Relaxed structures: MoB3

In MoB3, every Mo atom was replaced by Nb or Re. Each began in the structure of MoB3, and the atoms and the lattice relaxed within its symmetry.

MoB3 (R-3m), relaxed in WC (GPAW):
{"group": "R-3m", "cell": {"a": 5.201, "c": 9.28}, "sites": [["B", "18f", 0, 0.335, 0], ["Mo", "6c", 0, 0, 0.1649]]}

MoB3 (R-3m), relaxed in vdW-DF3-opt2 (Quantum ESPRESSO):
{"group": "R-3m", "cell": {"a": 5.205, "c": 9.335}, "sites": [["B", "18f", 0, 0.3351, 0], ["Mo", "6c", 0, 0, 0.1648]]}

NbB3 (R-3m), relaxed in PBEsol (our DFT code):
{"group": "R-3m", "cell": {"a": 5.244, "c": 9.843}, "sites": [["B", "18f", 0, 0.3358, 0], ["Nb", "6c", 0, 0, 0.163]]}

NbB3 (R-3m), relaxed in WC (GPAW):
{"group": "R-3m", "cell": {"a": 5.241, "c": 9.854}, "sites": [["B", "18f", 0, 0.3358, 0], ["Nb", "6c", 0, 0, 0.163]]}

NbB3 (R-3m), relaxed in vdW-DF3-opt2 (Quantum ESPRESSO):
{"group": "R-3m", "cell": {"a": 5.249, "c": 9.92}, "sites": [["B", "18f", 0, 0.336, 0], ["Nb", "6c", 0, 0, 0.1628]]}

NbB3 (R-3m), relaxed in r2SCAN+SOC (our DFT code):
{"group": "R-3m", "cell": {"a": 5.255, "c": 9.957}, "sites": [["B", "18f", 0, 0.3355, 0], ["Nb", "6c", 0, 0, 0.1627]]}

NbB3 (R-3m), relaxed in HSE06 (our DFT code):
{"group": "R-3m", "cell": {"a": 5.247, "c": 9.873}, "sites": [["B", "18f", 0, 0.3348, 0], ["Nb", "6c", 0, 0, 0.1623]]}

NbB3 (R-3m), relaxed in optB88-vdW (CP2K):
{"group": "R-3m", "cell": {"a": 5.253, "c": 10.02}, "sites": [["B", "18f", 0, 0.3361, 0], ["Nb", "6c", 0, 0, 0.1627]]}

ReB3 (R-3m), relaxed in vdW-DF3-opt2 (Quantum ESPRESSO):
{"group": "R-3m", "cell": {"a": 5.17, "c": 9.403}, "sites": [["B", "18f", 0, 0.3291, 0], ["Re", "6c", 0, 0, 0.1838]]}

NbB3 (R-3m), held on the lattice of MoB3, relaxed in r2SCAN (our DFT code):
{"group": "R-3m", "cell": {"a": 5.206, "c": 9.35}, "sites": [["B", "18f", 0, 0.3368, 0], ["Nb", "6c", 0, 0, 0.1639]]}

NbB3 (R-3m), held on the lattice of MoB3, relaxed in PBEsol (our DFT code):
{"group": "R-3m", "cell": {"a": 5.202, "c": 9.252}, "sites": [["B", "18f", 0, 0.3371, 0], ["Nb", "6c", 0, 0, 0.1642]]}

NbB3 (R-3m), held on the lattice of MoB3, relaxed in vdW-DF3-opt2 (Quantum ESPRESSO):
{"group": "R-3m", "cell": {"a": 5.205, "c": 9.335}, "sites": [["B", "18f", 0, 0.3372, 0], ["Nb", "6c", 0, 0, 0.1639]]}

NbB3 (R-3m), held on the lattice of MoB3, relaxed in r2SCAN+SOC (our DFT code):
{"group": "R-3m", "cell": {"a": 5.206, "c": 9.351}, "sites": [["B", "18f", 0, 0.3368, 0], ["Nb", "6c", 0, 0, 0.1639]]}

NbB3 (R-3m), held on the lattice of MoB3, relaxed in HSE06 (our DFT code):
{"group": "R-3m", "cell": {"a": 5.192, "c": 9.265}, "sites": [["B", "18f", 0, 0.3362, 0], ["Nb", "6c", 0, 0, 0.1638]]}
